Relaxed structures: ZrIr2In

In ZrIr2In, one Zr atom in 8 was replaced by Y, Hf or Ta. All runs used one cell of 32 atoms, in which the atoms and the lattice relaxed.

ZrIr2In (P4/mmm), relaxed in HSE06:
{"group": "P4/mmm", "cell": {"a": 4.318, "c": 3.64}, "sites": [["In", "1c", 0.5, 0.5, 0], ["Ir", "2e", 0, 0.5, 0.5], ["Zr", "1a", 0, 0, 0]]}

Y substituting for Zr in ZrIr2In (P4/mmm), 1 in 8, relaxed in r2SCAN:
{"group": "I4/mmm", "cell": {"a": 8.687, "c": 14.637}, "sites": [["In", "8f", 0.25, 0.25, 0.25], ["In", "8h", 0.2498, 0.2498, 0.5], ["Ir", "16n", 0, 0.2484, 0.3753], ["Ir", "16n", 0, 0.2562, 0.1282], ["Y", "2a", 0, 0, 0], ["Zr", "2b", 0, 0, 0.5], ["Zr", "4c", 0, 0.5, 0], ["Zr", "4d", 0, 0.5, 0.25], ["Zr", "4e", 0, 0, 0.2502]]}

Y substituting for Zr in ZrIr2In (P4/mmm), 1 in 8, relaxed in PBEsol:
{"group": "I4/mmm", "cell": {"a": 8.609, "c": 14.625}, "sites": [["In", "8f", 0.25, 0.25, 0.25], ["In", "8h", 0.2499, 0.2499, 0.5], ["Ir", "16n", 0, 0.2484, 0.3754], ["Ir", "16n", 0, 0.2559, 0.1279], ["Y", "2a", 0, 0, 0], ["Zr", "2b", 0, 0, 0.5], ["Zr", "4c", 0, 0.5, 0], ["Zr", "4d", 0, 0.5, 0.25], ["Zr", "4e", 0, 0, 0.25]]}

Y substituting for Zr in ZrIr2In (P4/mmm), 1 in 8, relaxed in HSE06:
{"group": "I4/mmm", "cell": {"a": 8.675, "c": 14.535}, "sites": [["In", "8f", 0.25, 0.25, 0.25], ["In", "8h", 0.2499, 0.2499, 0.5], ["Ir", "16n", 0, 0.2486, 0.3753], ["Ir", "16n", 0, 0.2561, 0.1282], ["Y", "2a", 0, 0, 0], ["Zr", "2b", 0, 0, 0.5], ["Zr", "4c", 0, 0.5, 0], ["Zr", "4d", 0, 0.5, 0.25], ["Zr", "4e", 0, 0, 0.2504]]}

Hf substituting for Zr in ZrIr2In (P4/mmm), 1 in 8, relaxed in r2SCAN:
{"group": "I4/mmm", "cell": {"a": 8.648, "c": 14.641}, "sites": [["Hf", "2a", 0, 0, 0], ["In", "8f", 0.25, 0.25, 0.25], ["In", "8h", 0.25, 0.25, 0.5], ["Ir", "16n", 0, 0.2492, 0.1243], ["Ir", "16n", 0, 0.25, 0.375], ["Zr", "2b", 0, 0, 0.5], ["Zr", "4c", 0, 0.5, 0], ["Zr", "4d", 0, 0.5, 0.25], ["Zr", "4e", 0, 0, 0.2497]]}

Hf substituting for Zr in ZrIr2In (P4/mmm), 1 in 8, relaxed in PBEsol:
{"group": "I4/mmm", "cell": {"a": 8.575, "c": 14.63}, "sites": [["Hf", "2a", 0, 0, 0], ["In", "8f", 0.25, 0.25, 0.25], ["In", "8h", 0.2499, 0.2499, 0.5], ["Ir", "16n", 0, 0.2494, 0.1244], ["Ir", "16n", 0, 0.25, 0.375], ["Zr", "2b", 0, 0, 0.5], ["Zr", "4c", 0, 0.5, 0], ["Zr", "4d", 0, 0.5, 0.25], ["Zr", "4e", 0, 0, 0.2498]]}

Hf substituting for Zr in ZrIr2In (P4/mmm), 1 in 8, relaxed in HSE06:
{"group": "I4/mmm", "cell": {"a": 8.636, "c": 14.547}, "sites": [["Hf", "2a", 0, 0, 0], ["In", "8f", 0.25, 0.25, 0.25], ["In", "8h", 0.2499, 0.2499, 0.5], ["Ir", "16n", 0, 0.2496, 0.1245], ["Ir", "16n", 0, 0.25, 0.375], ["Zr", "2b", 0, 0, 0.5], ["Zr", "4c", 0, 0.5, 0], ["Zr", "4d", 0, 0.5, 0.25], ["Zr", "4e", 0, 0, 0.2498]]}

Ta substituting for Zr in ZrIr2In (P4/mmm), 1 in 8, relaxed in r2SCAN:
{"group": "I4/mmm", "cell": {"a": 8.619, "c": 14.695}, "sites": [["In", "8f", 0.25, 0.25, 0.25], ["In", "8h", 0.2493, 0.2493, 0.5], ["Ir", "16n", 0, 0.2448, 0.1215], ["Ir", "16n", 0, 0.2513, 0.3746], ["Ta", "2a", 0, 0, 0], ["Zr", "2b", 0, 0, 0.5], ["Zr", "4c", 0, 0.5, 0], ["Zr", "4d", 0, 0.5, 0.25], ["Zr", "4e", 0, 0, 0.2497]]}

Ta substituting for Zr in ZrIr2In (P4/mmm), 1 in 8, relaxed in PBEsol:
{"group": "I4/mmm", "cell": {"a": 8.549, "c": 14.677}, "sites": [["In", "8f", 0.25, 0.25, 0.25], ["In", "8h", 0.2493, 0.2493, 0.5], ["Ir", "16n", 0, 0.2452, 0.1218], ["Ir", "16n", 0, 0.2512, 0.3746], ["Ta", "2a", 0, 0, 0], ["Zr", "2b", 0, 0, 0.5], ["Zr", "4c", 0, 0.5, 0], ["Zr", "4d", 0, 0.5, 0.25], ["Zr", "4e", 0, 0, 0.25]]}

Ta substituting for Zr in ZrIr2In (P4/mmm), 1 in 8, relaxed in HSE06:
{"group": "I4/mmm", "cell": {"a": 8.605, "c": 14.604}, "sites": [["In", "8f", 0.25, 0.25, 0.25], ["In", "8h", 0.2493, 0.2493, 0.5], ["Ir", "16n", 0, 0.2451, 0.1216], ["Ir", "16n", 0, 0.251, 0.3747], ["Ta", "2a", 0, 0, 0], ["Zr", "2b", 0, 0, 0.5], ["Zr", "4c", 0, 0.5, 0], ["Zr", "4d", 0, 0.5, 0.25], ["Zr", "4e", 0, 0, 0.2496]]}
